Relaxed structures: Cu8Al

In Cu8Al, every Al atom was replaced by Ga or Ru. Each began in the structure of Cu8Al, and the atoms and the lattice relaxed within its symmetry.

Cu8Al (I4/mmm), relaxed in PBEsol (our DFT code):
{"group": "I4/mmm", "cell": {"a": 7.602, "c": 3.616}, "sites": [["Al", "2a", 0, 0, 0], ["Cu", "8h", 0.1679, 0.1679, 0.5], ["Cu", "8i", 0, 0.3346, 0]]}

Cu8Al (I4/mmm), relaxed in LDA (GPAW):
{"group": "I4/mmm", "cell": {"a": 7.53, "c": 3.58}, "sites": [["Al", "2a", 0, 0, 0], ["Cu", "8h", 0.1679, 0.1679, 0.5], ["Cu", "8i", 0, 0.3347, 0]]}

Cu8Al (I4/mmm), relaxed in r2SCAN+SOC (our DFT code):
{"group": "I4/mmm", "cell": {"a": 7.622, "c": 3.632}, "sites": [["Al", "2a", 0, 0, 0], ["Cu", "8h", 0.1678, 0.1678, 0.5], ["Cu", "8i", 0, 0.3345, 0]]}

Cu8Al (I4/mmm), relaxed in rMS-RPBEl (VASP):
{"group": "I4/mmm", "cell": {"a": 7.73, "c": 3.56}, "sites": [["Al", "2a", 0, 0, 0], ["Cu", "8h", 0.1678, 0.1678, 0.5], ["Cu", "8i", 0, 0.3341, 0]]}

Cu8Al (I4/mmm), relaxed in HISS (our DFT code):
{"group": "I4/mmm", "cell": {"a": 7.712, "c": 3.679}, "sites": [["Al", "2a", 0, 0, 0], ["Cu", "8h", 0.1673, 0.1673, 0.5], ["Cu", "8i", 0, 0.3341, 0]]}

Cu8Al (I4/mmm), relaxed in HSE06 (our DFT code):
{"group": "I4/mmm", "cell": {"a": 7.728, "c": 3.681}, "sites": [["Al", "2a", 0, 0, 0], ["Cu", "8h", 0.1673, 0.1673, 0.5], ["Cu", "8i", 0, 0.3341, 0]]}

Cu8Al (I4/mmm), relaxed in WC (SIESTA):
{"group": "I4/mmm", "cell": {"a": 7.602, "c": 3.613}, "sites": [["Al", "2a", 0, 0, 0], ["Cu", "8h", 0.1683, 0.1683, 0.5], ["Cu", "8i", 0, 0.3352, 0]]}

Cu8Ga (I4/mmm), relaxed in PBEsol (our DFT code):
{"group": "I4/mmm", "cell": {"a": 7.604, "c": 3.62}, "sites": [["Cu", "8h", 0.1682, 0.1682, 0.5], ["Cu", "8i", 0, 0.3351, 0], ["Ga", "2a", 0, 0, 0]]}

Cu8Ga (I4/mmm), relaxed in r2SCAN+SOC (our DFT code):
{"group": "I4/mmm", "cell": {"a": 7.618, "c": 3.645}, "sites": [["Cu", "8h", 0.1681, 0.1681, 0.5], ["Cu", "8i", 0, 0.3351, 0], ["Ga", "2a", 0, 0, 0]]}

Cu8Ga (I4/mmm), relaxed in HISS (our DFT code):
{"group": "I4/mmm", "cell": {"a": 7.655, "c": 3.747}, "sites": [["Cu", "8h", 0.1674, 0.1674, 0.5], ["Cu", "8i", 0, 0.3345, 0], ["Ga", "2a", 0, 0, 0]]}

Cu8Ru (I4/mmm), relaxed in LDA (GPAW):
{"group": "I4/mmm", "cell": {"a": 7.545, "c": 3.572}, "sites": [["Cu", "8h", 0.1693, 0.1693, 0.5], ["Cu", "8i", 0, 0.3355, 0], ["Ru", "2a", 0, 0, 0]]}

Cu8Ru (I4/mmm), relaxed in r2SCAN+SOC (our DFT code):
{"group": "I4/mmm", "cell": {"a": 7.645, "c": 3.621}, "sites": [["Cu", "8h", 0.1695, 0.1695, 0.5], ["Cu", "8i", 0, 0.3356, 0], ["Ru", "2a", 0, 0, 0]]}

Cu8Ru (I4/mmm), relaxed in rMS-RPBEl (VASP):
{"group": "I4/mmm", "cell": {"a": 7.677, "c": 3.603}, "sites": [["Cu", "8h", 0.1693, 0.1693, 0.5], ["Cu", "8i", 0, 0.3353, 0], ["Ru", "2a", 0, 0, 0]]}

Cu8Ru (I4/mmm), relaxed in HISS (our DFT code):
{"group": "I4/mmm", "cell": {"a": 7.672, "c": 3.714}, "sites": [["Cu", "8h", 0.1679, 0.1679, 0.5], ["Cu", "8i", 0, 0.3347, 0], ["Ru", "2a", 0, 0, 0]]}

Cu8Ru (I4/mmm), relaxed in WC (SIESTA):
{"group": "I4/mmm", "cell": {"a": 7.611, "c": 3.606}, "sites": [["Cu", "8h", 0.1694, 0.1694, 0.5], ["Cu", "8i", 0, 0.3357, 0], ["Ru", "2a", 0, 0, 0]]}
